Relaxed structures: GeSi7

In GeSi7, one Ge atom in 8 was replaced by B, Al or P. All runs used one cell of 64 atoms, in which the atoms and the lattice relaxed.

B substituting for Ge in GeSi7 (P-43m), 1 in 8, relaxed in PBE (GPAW):
{"group": "P-43m", "cell": {"a": 10.954}, "sites": [["B", "1a", 0, 0, 0], ["Ge", "1b", 0.5, 0.5, 0.5], ["Ge", "3c", 0, 0.5, 0.5], ["Ge", "3d", 0, 0, 0.5], ["Si", "4e", 0.1098, 0.1098, 0.8902], ["Si", "4e", 0.3734, 0.3734, 0.3734], ["Si", "12i", 0.0015, 0.2446, 0.7554], ["Si", "12i", 0.1258, 0.3711, 0.6289], ["Si", "12i", 0.1266, 0.1266, 0.3722], ["Si", "12i", 0.2496, 0.2496, 0.5001]]}

Al substituting for Ge in GeSi7 (P-43m), 1 in 8, relaxed in PBE (GPAW):
{"group": "P-43m", "cell": {"a": 11.023}, "sites": [["Al", "1a", 0, 0, 0], ["Ge", "1b", 0.5, 0.5, 0.5], ["Ge", "3c", 0, 0.5, 0.5], ["Ge", "3d", 0, 0, 0.5], ["Si", "4e", 0.1274, 0.1274, 0.8726], ["Si", "4e", 0.3733, 0.3733, 0.3733], ["Si", "12i", 0.0011, 0.2502, 0.7498], ["Si", "12i", 0.1263, 0.3739, 0.6261], ["Si", "12i", 0.1264, 0.1264, 0.3728], ["Si", "12i", 0.2498, 0.2498, 0.5]]}

P substituting for Ge in GeSi7 (P-43m), 1 in 8, relaxed in PBE (GPAW):
{"group": "P-43m", "cell": {"a": 10.993}, "sites": [["Ge", "1b", 0.5, 0.5, 0.5], ["Ge", "3c", 0, 0.5, 0.5], ["Ge", "3d", 0, 0, 0.5], ["P", "1a", 0, 0, 0], ["Si", "4e", 0.1242, 0.1242, 0.8758], ["Si", "4e", 0.3735, 0.3735, 0.3735], ["Si", "12i", 0.0015, 0.249, 0.249], ["Si", "12i", 0.1268, 0.1268, 0.374], ["Si", "12i", 0.127, 0.3724, 0.6276], ["Si", "12i", 0.2501, 0.2501, 0.5003]]}
